Relaxed structures: Ba2NbIrO6

In Ba2NbIrO6, one Ba atom in 6 was replaced by Rb, Y or La. All runs used one cell of 30 atoms, in which the atoms and the lattice relaxed.

Ba2NbIrO6 (Fm-3m), relaxed in r2SCAN (VASP):
{"group": "Fm-3m", "cell": {"a": 8.124}, "sites": [["Ba", "8c", 0.25, 0.25, 0.25], ["Ir", "4a", 0, 0, 0], ["Nb", "4b", 0, 0, 0.5], ["O", "24e", 0, 0, 0.2547]]}

Rb substituting for Ba in Ba2NbIrO6 (Fm-3m), 1 in 6, relaxed in r2SCAN (VASP):
{"group": "I-4m2", "cell": {"a": 5.73, "c": 24.298}, "sites": [["Ba", "2a", 0, 0, 0], ["Ba", "4e", 0, 0, 0.1662], ["Ba", "4e", 0, 0, 0.3353], ["Ir", "2d", 0, 0.5, 0.75], ["Ir", "4f", 0, 0.5, 0.083], ["Nb", "2c", 0, 0.5, 0.25], ["Nb", "4f", 0, 0.5, 0.5816], ["O", "4f", 0, 0.5, 0.1679], ["O", "4f", 0, 0.5, 0.5012], ["O", "4f", 0, 0.5, 0.6654], ["O", "8h", 0.2459, 0.2541, 0.25], ["O", "16j", 0.2431, 0.2504, 0.9155], ["Rb", "2b", 0, 0, 0.5]]}

Rb substituting for Ba in Ba2NbIrO6 (Fm-3m), 1 in 6, relaxed in PBEsol (VASP):
{"group": "I-4m2", "cell": {"a": 5.686, "c": 24.112}, "sites": [["Ba", "2a", 0, 0, 0], ["Ba", "4e", 0, 0, 0.1661], ["Ba", "4e", 0, 0, 0.3353], ["Ir", "2d", 0, 0.5, 0.75], ["Ir", "4f", 0, 0.5, 0.0831], ["Nb", "2c", 0, 0.5, 0.25], ["Nb", "4f", 0, 0.5, 0.5817], ["O", "4f", 0, 0.5, 0.1676], ["O", "4f", 0, 0.5, 0.5008], ["O", "4f", 0, 0.5, 0.6656], ["O", "8h", 0.247, 0.253, 0.25], ["O", "16j", 0.2441, 0.2494, 0.9154], ["Rb", "2b", 0, 0, 0.5]]}

Y substituting for Ba in Ba2NbIrO6 (Fm-3m), 1 in 6, relaxed in r2SCAN (VASP):
30
Lattice="4.0368 0.0122 4.1 4.0444 0.0106 -4.1079 0.0376 12.137 -4.1016" pbc="T T T"
O 4.058 8.15 -6.2
O 4.056 6.019 -4.192
Ir 4.02 0.042 -4.072
Nb 3.985 4.046 -4.059
O 1.993 8.102 -4.092
Ir 4.057 8.107 -4.105
O 6.119 8.114 -4.103
O 4.051 10.203 -4.077
O 4.191 2.065 -3.874
Y 6.133 1.985 -2.565
Ba 1.99 2.051 -2.077
O 4.245 4.085 -2.072
Ba 6.066 6.079 -2.057
Ba 2.061 10.118 -2.057
O 4.404 0.151 -1.969
Ba 2.044 6.113 -2.019
O 4.059 8.07 -2.003
Ba 6.076 10.088 -2.024
O 2.043 0.115 -0.151
O 1.966 3.962 -0.087
Nb 4.087 0.029 -0.016
Ir 4.028 4.051 0.035
O 4.057 6.125 0.049
Nb 4.053 8.109 0.012
O 4.035 10.096 -0.043
O 3.901 2.017 0.059
O 6.09 4.061 0.208
O 6 0.036 0.283
O 3.654 0.221 2.022
O 3.698 3.764 2.146

Y substituting for Ba in Ba2NbIrO6 (Fm-3m), 1 in 6, relaxed in PBEsol (VASP):
30
Lattice="4.0084 0.0097 4.0539 4.0335 0.0162 -4.079 0.0511 12.051 -4.076" pbc="T T T"
O 4.064 8.145 -6.149
O 4.274 12.032 -6.053
O 4.065 5.991 -4.235
O 2.007 8.042 -4.065
Ir 4.051 8.05 -4.08
O 6.096 8.07 -4.083
Nb 4.105 12.061 -4.113
Ir 4 0.05 -4.035
Nb 3.975 4.028 -4.021
O 4.023 10.11 -3.976
O 4.182 2.051 -3.744
Ba 1.982 2.028 -2.079
O 4.162 4.19 -2.06
Ba 6.055 6.054 -2.061
Ba 2.043 6.072 -2.014
O 4.045 7.975 -2.007
Ba 2.066 10.044 -2.042
Ba 6.065 10.021 -2.028
O 2.018 0.134 -0.09
O 4.023 10.037 -0.108
O 3.909 2.007 -0.032
O 1.969 3.906 -0.048
Ir 4.014 4.028 0.016
Nb 4.041 8.053 -0.006
O 6.051 4.037 0.137
O 4.034 6.076 0.076
O 5.971 0.026 0.194
Y 2.162 2.005 1.499
O 3.696 0.281 2.01
O 3.724 3.675 2.11

La substituting for Ba in Ba2NbIrO6 (Fm-3m), 1 in 6, relaxed in r2SCAN (VASP):
30
Lattice="4.0791 -0.0024 4.0654 4.0789 -0.0009 -4.0652 -0.005 12.1666 -4.0676" pbc="T T T"
O 4.071 8.11 -6.148
Ir 4.08 0.022 -4.063
Nb 4.077 4.051 -4.068
O 3.931 6.02 -4.083
O 6.156 8.017 -4.066
Ir 4.069 8.11 -4.069
O 1.983 8.201 -4.068
O 4.207 10.2 -4.083
O 4.339 2.059 -3.949
O 2.079 12.062 -3.929
Ba 2.032 2.028 -2.057
La 6.109 2.025 -2.126
O 4.009 4.018 -2.079
O 4.019 0.088 -1.982
Ba 2.025 6.107 -2.021
Ba 6.097 6.104 -2.029
O 4.068 8.108 -1.99
Ba 2.042 10.114 -2.027
Ba 6.114 10.111 -2.02
O 6.062 0.297 -0.198
O 6.16 3.757 -0.18
Nb 4.066 0.002 0
Ir 4.063 4.03 0.001
O 4.175 6.118 -0.012
Nb 4.07 8.109 0
O 3.965 10.099 -0.013
O 3.806 1.994 0.115
O 1.98 4.162 0.117
O 4.153 0.034 1.987
O 4.106 3.959 2.082

La substituting for Ba in Ba2NbIrO6 (Fm-3m), 1 in 6, relaxed in PBEsol (VASP):
30
Lattice="4.0464 -0.0036 4.0312 4.0467 -0.0011 -4.0315 -0.0069 12.0692 -4.0351" pbc="T T T"
O 4.038 8.044 -6.088
O 3.894 5.986 -4.05
O 4.176 10.102 -4.052
Ir 4.048 0.022 -4.029
Nb 4.042 4.02 -4.035
O 6.096 7.948 -4.032
Ir 4.036 8.044 -4.037
O 1.975 8.139 -4.035
O 4.309 2.038 -3.917
O 2.051 11.957 -3.882
La 6.062 2.009 -2.112
O 3.967 3.991 -2.053
O 3.972 0.082 -1.976
Ba 2.016 2.012 -2.042
Ba 2.006 6.059 -2.002
Ba 6.046 6.054 -2.011
O 4.034 8.042 -1.984
Ba 2.027 10.032 -2.01
Ba 6.064 10.027 -2.002
O 6.024 0.296 -0.21
O 6.1 3.721 -0.189
Nb 4.036 -0.001 -0.001
Ir 4.031 3.997 0
O 4.145 6.058 -0.014
Nb 4.036 8.043 -0.001
O 3.927 10.026 -0.015
O 3.77 1.982 0.114
O 1.974 4.138 0.123
O 4.135 0.027 1.98
O 4.081 3.931 2.052
